Mg2Zn4S3Se3 (P3m1)

The starting structure is that of ZnS (P6_3mc), with 1/2 of the S replaced by Se and 1/3 of the Zn replaced by Mg in one ordered arrangement.

The geometry is from r2SCAN (VASP, 500 eV cutoff) under symmetry constraints. Single-point runs followed with the hybrid HSE06 (VASP). Values from PBEsol (GPAW) follow a separate relaxation.

Computing times, on virtual CPUs of a shared Intel Xeon server
Method | k-points | One run
r2SCAN (VASP) | 9×9×2 | not given
r2SCAN (GPAW) | 9×9×2 | 4.4 min on 8 CPUs
PBEsol (GPAW) | 9×9×2 | 7.5 min on 4 CPUs
HSE06 (VASP) | 5×5×1 | not given
One run is the wall time to compute the 12-atom cell from scratch, at fixed geometry with those k-points, plus any analysis of its bands, orbitals and charges, which differs between methods.

The formation energy's elemental references include the S8 molecule.

Property | r2SCAN | HSE06 | PBEsol
Band gap (eV) | 2.27 | 2.83 | 1.62
Formation energy (eV/atom) | −1.087 | n/a | −0.895
Volume per atom (Å³) | 22.16 | n/a | 21.85
Harmonic-mean electron mass (m_e) | 0.194 | n/a | n/a
Harmonic-mean hole mass (m_e) | 0.47 | n/a | n/a

In r2SCAN the gap is direct; the conduction edge is mainly Zn s and S s. Local-orbital BLYP in the program SIESTA disagrees on the volume per atom, giving 24.30 Å³.

At 0 K, the machine-learned potential PET-MAD-S 1.6 finds no imaginary vibration in a supercell of 48 atoms.

The crystal is trigonal (P3m1). Its primitive cell in extended XYZ format, in Å:
12
Lattice="1.9796 3.4288 0 -3.9592 0 0 0 0 19.5888" pbc="T T T"
Mg 0 2.286 16.228
Mg 0 0 0.221
S -1.98 1.143 9.016
S 0 0 12.069
S 0 0 2.671
Zn -1.98 1.143 6.688
Zn -1.98 1.143 12.775
Zn 0 2.286 3.389
Zn 0 0 9.728
Se 0 2.286 18.789
Se -1.98 1.143 15.225
Se 0 2.286 5.836